Relaxed structures: SnGeSi2O8

One point defect at a time was put into SnGeSi2O8: O vacancy (next to 1 O, 2 Si and 1 Sn); Si vacancy. The perfect cell has 24 atoms. Its lattice was held, and the atoms relaxed.

A neutral O vacancy (next to 1 O, 2 Si and 1 Sn) in SnGeSi2O8 (Cmmm), 24-atom cell, relaxed in PBE (GPAW):
{"group": "Imm2", "cell": {"a": 6.218, "b": 11.592, "c": 6.37}, "sites": [["Ge", "4d", 0, 0.2558, 0.0081], ["O", "2a", 0, 0, 0.3254], ["O", "2a", 0, 0, 0.68], ["O", "2b", 0, 0.5, 0.3805], ["O", "4d", 0, 0.2468, 0.3141], ["O", "4d", 0, 0.2478, 0.6874], ["O", "8e", 0.2072, 0.3733, 0.0082], ["O", "8e", 0.2099, 0.1343, 0.0071], ["Si", "4d", 0, 0.1245, 0.507], ["Si", "4d", 0, 0.3622, 0.4867], ["Sn", "2a", 0, 0, 0.9986], ["Sn", "2b", 0, 0.5, 0.8731]]}

A neutral Si vacancy in SnGeSi2O8 (Cmmm), 24-atom cell, spin-polarized, relaxed in PBE (GPAW):
23
Lattice="6.218 0 0 0 -6.37 0 -3.109 3.185 -5.7959" pbc="T T T"
O 3.109 -1.113 -5.757
Sn 0 0 -5.783
O 3.109 1.113 -5.757
Sn 3.109 -3.185 -5.745
O -1.283 0 -4.254
O 1.283 0 -4.254
Si 3.109 0 -4.325
O -1.802 -3.185 -4.205
O 1.802 -3.185 -4.205
Ge 3.109 -3.185 -2.913
O 3.109 -1.173 -2.949
Ge 0 0 -2.886
O 3.109 1.173 -2.949
O 0 -4.453 -2.664
O 0 -1.917 -2.664
Si 3.109 0 -1.561
O 1.798 -3.185 -1.533
O 4.42 -3.185 -1.533
O 1.297 0 -1.535
O 4.921 0 -1.535
Si 0 -3.185 -1.443
O 3.109 -5.209 -0.295
O 3.109 -1.161 -0.295
